Relaxed structures: Ta2Ge

Films of Ta2Ge with (100) faces were cut to different thicknesses. Each has the bulk's composition, and bare surfaces. The in-plane lattice was held at the bulk's, and all atoms relaxed.

Ta2Ge (Pnma), relaxed in r2SCAN:
{"group": "Pnma", "cell": {"a": 6.803, "b": 3.523, "c": 8.443}, "sites": [["Ge", "4c", 0.2489, 0.25, 0.1413], ["Ta", "4c", 0.0448, 0.25, 0.8307], ["Ta", "4c", 0.1393, 0.25, 0.4369]]}

Ta2Ge (Pnma), relaxed in PBEsol:
{"group": "Pnma", "cell": {"a": 6.786, "b": 3.494, "c": 8.408}, "sites": [["Ge", "4c", 0.2489, 0.25, 0.1413], ["Ta", "4c", 0.0446, 0.25, 0.8309], ["Ta", "4c", 0.1387, 0.25, 0.4365]]}

The (100) surface of Ta2Ge (Pnma), 6.8 Å film, relaxed in r2SCAN:
12
Lattice="3.523 0 0 0 8.4423 0 0 0 19.1888" pbc="T T F"
Ta 0.881 6.979 6.891
Ta 0.881 3.649 7.228
Ge 0.881 1.145 7.583
Ge 2.642 5.347 7.902
Ta 2.642 7.857 8.706
Ta 2.642 2.867 9.159
Ta 0.881 5.575 10.03
Ta 0.881 0.586 10.483
Ge 0.881 3.096 11.287
Ge 2.642 7.298 11.606
Ta 2.642 4.793 11.961
Ta 2.642 1.464 12.297

The (100) surface of Ta2Ge (Pnma), 6.8 Å film, relaxed in PBEsol:
12
Lattice="3.494 0 0 0 8.4077 0 0 0 19.1888" pbc="T T F"
Ta 0.874 6.915 6.907
Ta 0.874 3.641 7.202
Ge 0.874 1.131 7.563
Ge 2.621 5.309 7.956
Ta 2.621 7.817 8.718
Ta 2.621 2.839 9.142
Ta 0.874 5.569 10.046
Ta 0.874 0.59 10.471
Ge 0.874 3.098 11.233
Ge 2.621 7.277 11.626
Ta 2.621 4.767 11.987
Ta 2.621 1.493 12.282

The (100) surface of Ta2Ge (Pnma), 10.2 Å film, relaxed in r2SCAN:
18
Lattice="3.523 0 0 0 8.4423 0 0 0 22.5834" pbc="T T F"
Ta 0.881 6.803 6.85
Ta 0.881 3.74 7.202
Ge 0.881 1.209 7.578
Ge 2.642 5.331 8.064
Ta 2.642 7.895 8.632
Ta 2.642 2.835 9.178
Ta 0.881 5.709 10.052
Ta 0.881 0.584 10.455
Ge 0.881 3.108 11.231
Ge 2.642 7.33 11.353
Ta 2.642 4.805 12.129
Ta 2.642 1.488 12.531
Ta 0.881 7.056 13.405
Ta 0.881 3.674 13.951
Ge 0.881 1.11 14.52
Ge 2.642 5.431 15.005
Ta 2.642 7.961 15.381
Ta 2.642 2.582 15.734

The (100) surface of Ta2Ge (Pnma), 10.2 Å film, relaxed in PBEsol:
18
Lattice="3.494 0 0 0 8.4077 0 0 0 22.5834" pbc="T T F"
Ta 0.874 6.783 6.869
Ta 0.874 3.716 7.202
Ge 0.874 1.186 7.559
Ge 2.621 5.302 8.078
Ta 2.621 7.861 8.653
Ta 2.621 2.807 9.177
Ta 0.874 5.704 10.045
Ta 0.874 0.595 10.448
Ge 0.874 3.109 11.22
Ge 2.621 7.313 11.364
Ta 2.621 4.799 12.136
Ta 2.621 1.5 12.538
Ta 0.874 7.011 13.406
Ta 0.874 3.657 13.931
Ge 0.874 1.098 14.505
Ge 2.621 5.389 15.025
Ta 2.621 7.919 15.381
Ta 2.621 2.579 15.715

The (100) surface of Ta2Ge (Pnma), 13.6 Å film, relaxed in r2SCAN:
24
Lattice="3.523 0 0 0 8.4423 0 0 0 25.9781" pbc="T T F"
Ta 0.881 6.83 6.842
Ta 0.881 3.72 7.207
Ge 0.881 1.192 7.592
Ge 2.642 5.332 8.016
Ta 2.642 7.89 8.644
Ta 2.642 2.826 9.178
Ta 0.881 5.699 9.995
Ta 0.881 0.558 10.481
Ge 0.881 3.058 11.234
Ge 2.642 7.3 11.361
Ta 2.642 4.766 12.06
Ta 2.642 1.463 12.595
Ta 0.881 6.98 13.383
Ta 0.881 3.676 13.918
Ge 0.881 1.142 14.618
Ge 2.642 5.384 14.744
Ta 2.642 7.884 15.497
Ta 2.642 2.743 15.983
Ta 0.881 5.616 16.8
Ta 0.881 0.552 17.334
Ge 0.881 3.111 17.962
Ge 2.642 7.25 18.386
Ta 2.642 4.722 18.771
Ta 2.642 1.612 19.136

The (100) surface of Ta2Ge (Pnma), 13.6 Å film, relaxed in PBEsol:
24
Lattice="3.494 0 0 0 8.4077 0 0 0 25.9781" pbc="T T F"
Ta 0.874 6.811 6.863
Ta 0.874 3.695 7.214
Ge 0.874 1.174 7.59
Ge 2.621 5.305 8.032
Ta 2.621 7.853 8.666
Ta 2.621 2.801 9.188
Ta 0.874 5.675 9.996
Ta 0.874 0.562 10.482
Ge 0.874 3.049 11.234
Ge 2.621 7.273 11.365
Ta 2.621 4.752 12.069
Ta 2.621 1.46 12.607
Ta 0.874 6.948 13.371
Ta 0.874 3.656 13.909
Ge 0.874 1.135 14.613
Ge 2.621 5.358 14.745
Ta 2.621 7.845 15.496
Ta 2.621 2.733 15.982
Ta 0.874 5.607 16.79
Ta 0.874 0.554 17.312
Ge 0.874 3.103 17.946
Ge 2.621 7.234 18.388
Ta 2.621 4.713 18.764
Ta 2.621 1.597 19.115
